Relaxed structures: MgPdNiIn

The amount of Cu in MgPdNiIn was varied, by putting it in place of one Pd atom in cells of 32 and 16 atoms. In each cell the atoms and the lattice relaxed.

Cu substituting for Pd in MgPdNiIn (F-43m), 12.5% Cu, relaxed in r2SCAN (VASP):
{"group": "F-43m", "cell": {"a": 12.563}, "sites": [["Cu", "4a", 0, 0, 0], ["In", "16e", 0.1227, 0.1227, 0.8773], ["In", "16e", 0.1251, 0.1251, 0.3749], ["Mg", "16e", 0.1248, 0.1248, 0.1248], ["Mg", "16e", 0.1254, 0.1254, 0.6254], ["Ni", "4c", 0.25, 0.25, 0.25], ["Ni", "4d", 0.25, 0.25, 0.75], ["Ni", "24f", 0, 0, 0.2509], ["Pd", "4b", 0, 0, 0.5], ["Pd", "24g", 0.0009, 0.25, 0.75]]}

Cu substituting for Pd in MgPdNiIn (F-43m), 12.5% Cu, relaxed in PBEsol (VASP):
{"group": "F-43m", "cell": {"a": 12.506}, "sites": [["Cu", "4a", 0, 0, 0], ["In", "16e", 0.1228, 0.1228, 0.8772], ["In", "16e", 0.1251, 0.1251, 0.3749], ["Mg", "16e", 0.1247, 0.1247, 0.1247], ["Mg", "16e", 0.1254, 0.1254, 0.6254], ["Ni", "4c", 0.25, 0.25, 0.25], ["Ni", "4d", 0.25, 0.25, 0.75], ["Ni", "24f", 0, 0, 0.251], ["Pd", "4b", 0, 0, 0.5], ["Pd", "24g", 0.0009, 0.25, 0.75]]}

Cu substituting for Pd in MgPdNiIn (F-43m), 12.5% Cu, relaxed in BLYP (SIESTA):
{"group": "F-43m", "cell": {"a": 12.879}, "sites": [["Cu", "4a", 0, 0, 0], ["In", "16e", 0.1226, 0.1226, 0.8774], ["In", "16e", 0.1251, 0.1251, 0.3749], ["Mg", "16e", 0.1251, 0.1251, 0.1251], ["Mg", "16e", 0.1255, 0.1255, 0.6255], ["Ni", "4c", 0.25, 0.25, 0.25], ["Ni", "4d", 0.25, 0.25, 0.75], ["Ni", "24f", 0, 0, 0.2496], ["Pd", "4b", 0, 0, 0.5], ["Pd", "24g", 0.0011, 0.25, 0.75]]}

Cu substituting for Pd in MgPdNiIn (F-43m), 25% Cu, relaxed in r2SCAN (VASP):
{"group": "P-43m", "cell": {"a": 6.271}, "sites": [["Cu", "1a", 0, 0, 0], ["In", "4e", 0.2457, 0.2457, 0.7543], ["Mg", "4e", 0.2505, 0.2505, 0.2505], ["Ni", "1b", 0.5, 0.5, 0.5], ["Ni", "3d", 0, 0, 0.5], ["Pd", "3c", 0, 0.5, 0.5]]}

Cu substituting for Pd in MgPdNiIn (F-43m), 25% Cu, relaxed in PBEsol (VASP):
{"group": "P-43m", "cell": {"a": 6.244}, "sites": [["Cu", "1a", 0, 0, 0], ["In", "4e", 0.2461, 0.2461, 0.7539], ["Mg", "4e", 0.2504, 0.2504, 0.2504], ["Ni", "1b", 0.5, 0.5, 0.5], ["Ni", "3d", 0, 0, 0.5], ["Pd", "3c", 0, 0.5, 0.5]]}

Cu substituting for Pd in MgPdNiIn (F-43m), 25% Cu, relaxed in BLYP (SIESTA):
{"group": "P-43m", "cell": {"a": 6.426}, "sites": [["Cu", "1a", 0, 0, 0], ["In", "4e", 0.2452, 0.2452, 0.7548], ["Mg", "4e", 0.251, 0.251, 0.251], ["Ni", "1b", 0.5, 0.5, 0.5], ["Ni", "3d", 0, 0, 0.5], ["Pd", "3c", 0, 0.5, 0.5]]}
